Relaxed structures: Cu

In pure Cu, every Cu atom was replaced by Co, Pd, Ag or Au. Each began in the structure of Cu, and the atoms and the lattice relaxed within its symmetry.

Cu (P63/mmc), relaxed in optB88-vdW (CP2K):
{"group": "P6_3/mmc", "cell": {"a": 2.584, "c": 4.232}, "sites": [["Cu", "2c", "1/3", "2/3", 0.25]]}
